Relaxed structures: W2O5

Biaxial strain was applied to W2O5 in the (001) plane. Positive strain is tensile. The atoms and the rest of the lattice relaxed, so that the only stress is the imposed one.

W2O5 (C2/c), relaxed in r2SCAN (our DFT code):
{"group": "C2/c", "cell": {"a": 12.747, "b": 4.842, "c": 5.425, "beta": 101.85}, "sites": [["O", "4e", 0, 0.3691, 0.25], ["O", "8f", 0.1136, 0.043, 0.0014], ["O", "8f", 0.2051, 0.4366, 0.6397], ["W", "8f", 0.1427, 0.2505, 0.2929]]}

W2O5 (C2/c), relaxed in PBEsol (our DFT code):
{"group": "C2/c", "cell": {"a": 12.536, "b": 4.928, "c": 5.474, "beta": 103.15}, "sites": [["O", "4e", 0, 0.3629, 0.25], ["O", "8f", 0.1147, 0.037, 0.0134], ["O", "8f", 0.2032, 0.4505, 0.6457], ["W", "8f", 0.1461, 0.2431, 0.3074]]}

W2O5 (C2/c), relaxed in HSE06 (our DFT code):
{"group": "C2/c", "cell": {"a": 12.328, "b": 4.972, "c": 5.514, "beta": 105.25}, "sites": [["O", "4e", 0, 0.3692, 0.75], ["O", "8f", 0.1154, 0.0386, 0.5091], ["O", "8f", 0.2005, 0.4585, 0.1493], ["W", "8f", 0.149, 0.2353, 0.8215]]}

W2O5 (C2/c), relaxed in AM05 (SIESTA):
{"group": "C2/c", "cell": {"a": 12.593, "b": 4.905, "c": 5.463, "beta": 102.87}, "sites": [["O", "4e", 0, 0.3669, 0.75], ["O", "8f", 0.1139, 0.0403, 0.5082], ["O", "8f", 0.2037, 0.4456, 0.1451], ["W", "8f", 0.1452, 0.2451, 0.8035]]}

W2O5 (C2/c), -1% biaxial strain in the (001) plane, relaxed in r2SCAN (our DFT code):
{"group": "C2/c", "cell": {"a": 12.606, "b": 4.793, "c": 5.482, "beta": 101.65}, "sites": [["O", "4e", 0, 0.3753, 0.75], ["O", "8f", 0.1123, 0.0407, 0.5078], ["O", "8f", 0.2055, 0.4415, 0.1398], ["W", "8f", 0.143, 0.249, 0.7974]]}

W2O5 (C2/c), -1% biaxial strain in the (001) plane, relaxed in PBEsol (our DFT code):
{"group": "C2/c", "cell": {"a": 12.402, "b": 4.876, "c": 5.521, "beta": 102.81}, "sites": [["O", "4e", 0, 0.371, 0.25], ["O", "8f", 0.1129, 0.0338, 0.0203], ["O", "8f", 0.2039, 0.4549, 0.6453], ["W", "8f", 0.1462, 0.2422, 0.3121]]}

W2O5 (C2/c), -1% biaxial strain in the (001) plane, relaxed in HSE06 (our DFT code):
{"group": "C2/c", "cell": {"a": 12.186, "b": 4.924, "c": 5.554, "beta": 104.89}, "sites": [["O", "4e", 0, 0.3778, 0.25], ["O", "8f", 0.114, 0.0388, 0.0124], ["O", "8f", 0.2003, 0.4591, 0.6491], ["W", "8f", 0.1488, 0.2347, 0.3263]]}

W2O5 (C2/c), -1% biaxial strain in the (001) plane, relaxed in AM05 (SIESTA):
{"group": "C2/c", "cell": {"a": 12.447, "b": 4.858, "c": 5.522, "beta": 102.94}, "sites": [["O", "4e", 0, 0.3754, 0.75], ["O", "8f", 0.112, 0.0365, 0.5164], ["O", "8f", 0.2043, 0.4525, 0.1455], ["W", "8f", 0.1457, 0.2432, 0.8105]]}

W2O5 (C2/c), -2% biaxial strain in the (001) plane, relaxed in r2SCAN (our DFT code):
{"group": "C2/c", "cell": {"a": 12.475, "b": 4.744, "c": 5.55, "beta": 101.77}, "sites": [["O", "4e", 0, 0.3819, 0.25], ["O", "8f", 0.1108, 0.0358, 0.0186], ["O", "8f", 0.2062, 0.4511, 0.6409], ["W", "8f", 0.1437, 0.2465, 0.3065]]}

W2O5 (C2/c), -2% biaxial strain in the (001) plane, relaxed in PBEsol (our DFT code):
{"group": "C2/c", "cell": {"a": 12.274, "b": 4.826, "c": 5.57, "beta": 102.49}, "sites": [["O", "4e", 0, 0.379, 0.25], ["O", "8f", 0.1112, 0.0292, 0.0285], ["O", "8f", 0.2047, 0.4609, 0.6438], ["W", "8f", 0.1462, 0.2413, 0.3172]]}

W2O5 (C2/c), -2% biaxial strain in the (001) plane, relaxed in HSE06 (our DFT code):
{"group": "C2/c", "cell": {"a": 12.06, "b": 4.874, "c": 5.595, "beta": 104.56}, "sites": [["O", "4e", 0, 0.3867, 0.25], ["O", "8f", 0.1125, 0.0381, 0.0165], ["O", "8f", 0.2005, 0.4614, 0.6474], ["W", "8f", 0.1485, 0.2341, 0.3308]]}

W2O5 (C2/c), -2% biaxial strain in the (001) plane, relaxed in AM05 (SIESTA):
{"group": "C2/c", "cell": {"a": 12.319, "b": 4.809, "c": 5.573, "beta": 102.76}, "sites": [["O", "4e", 0, 0.384, 0.25], ["O", "8f", 0.1101, 0.0313, 0.0251], ["O", "8f", 0.2053, 0.4595, 0.6438], ["W", "8f", 0.1458, 0.2422, 0.316]]}

W2O5 (C2/c), -3% biaxial strain in the (001) plane, relaxed in r2SCAN (our DFT code):
{"group": "C2/c", "cell": {"a": 12.346, "b": 4.696, "c": 5.611, "beta": 101.76}, "sites": [["O", "4e", 0, 0.3904, 0.25], ["O", "8f", 0.1089, 0.0287, 0.0296], ["O", "8f", 0.2073, 0.4617, 0.6397], ["W", "8f", 0.1441, 0.2446, 0.3145]]}

W2O5 (C2/c), -3% biaxial strain in the (001) plane, relaxed in PBEsol (our DFT code):
{"group": "C2/c", "cell": {"a": 12.148, "b": 4.777, "c": 5.618, "beta": 102.05}, "sites": [["O", "4e", 0, 0.3875, 0.25], ["O", "8f", 0.1093, 0.0223, 0.0386], ["O", "8f", 0.2059, 0.4694, 0.6408], ["W", "8f", 0.1462, 0.2404, 0.323]]}

W2O5 (C2/c), -3% biaxial strain in the (001) plane, relaxed in HSE06 (our DFT code):
{"group": "C2/c", "cell": {"a": 11.934, "b": 4.824, "c": 5.637, "beta": 104.18}, "sites": [["O", "4e", 0, 0.3959, 0.75], ["O", "8f", 0.1111, 0.0371, 0.521], ["O", "8f", 0.2007, 0.464, 0.1461], ["W", "8f", 0.1481, 0.2337, 0.8349]]}

W2O5 (C2/c), -3% biaxial strain in the (001) plane, relaxed in AM05 (SIESTA):
{"group": "C2/c", "cell": {"a": 12.192, "b": 4.76, "c": 5.625, "beta": 102.43}, "sites": [["O", "4e", 0, 0.3926, 0.75], ["O", "8f", 0.1082, 0.024, 0.5355], ["O", "8f", 0.2065, 0.4689, 0.1403], ["W", "8f", 0.1458, 0.2412, 0.8218]]}

W2O5 (C2/c), -3% biaxial strain in the (001) plane, other dimensions held, relaxed in r2SCAN (our DFT code):
{"group": "C2/c", "cell": {"a": 12.365, "b": 4.696, "c": 5.416, "beta": 101.44}, "sites": [["O", "4e", 0, 0.3999, 0.25], ["O", "8f", 0.1081, 0.0458, 0.0006], ["O", "8f", 0.2069, 0.4355, 0.6414], ["W", "8f", 0.1416, 0.253, 0.2947]]}

W2O5 (C2/c), -3% biaxial strain in the (001) plane, other dimensions held, relaxed in PBEsol (our DFT code):
{"group": "C2/c", "cell": {"a": 12.164, "b": 4.777, "c": 5.465, "beta": 102.71}, "sites": [["O", "4e", 0, 0.3963, 0.75], ["O", "8f", 0.1085, 0.0383, 0.5185], ["O", "8f", 0.2053, 0.4519, 0.1532], ["W", "8f", 0.1452, 0.2447, 0.8173]]}

W2O5 (C2/c), -3% biaxial strain in the (001) plane, other dimensions held, relaxed in HSE06 (our DFT code):
{"group": "C2/c", "cell": {"a": 11.953, "b": 4.824, "c": 5.503, "beta": 104.85}, "sites": [["O", "4e", 0, 0.3998, 0.75], ["O", "8f", 0.1103, 0.049, 0.5054], ["O", "8f", 0.2001, 0.4521, 0.1556], ["W", "8f", 0.1474, 0.2357, 0.8299]]}

W2O5 (C2/c), -3% biaxial strain in the (001) plane, other dimensions held, relaxed in AM05 (SIESTA):
{"group": "C2/c", "cell": {"a": 12.209, "b": 4.76, "c": 5.456, "beta": 102.51}, "sites": [["O", "4e", 0, 0.3999, 0.25], ["O", "8f", 0.1077, 0.042, 0.0145], ["O", "8f", 0.2056, 0.4478, 0.6542], ["W", "8f", 0.1446, 0.2461, 0.3157]]}
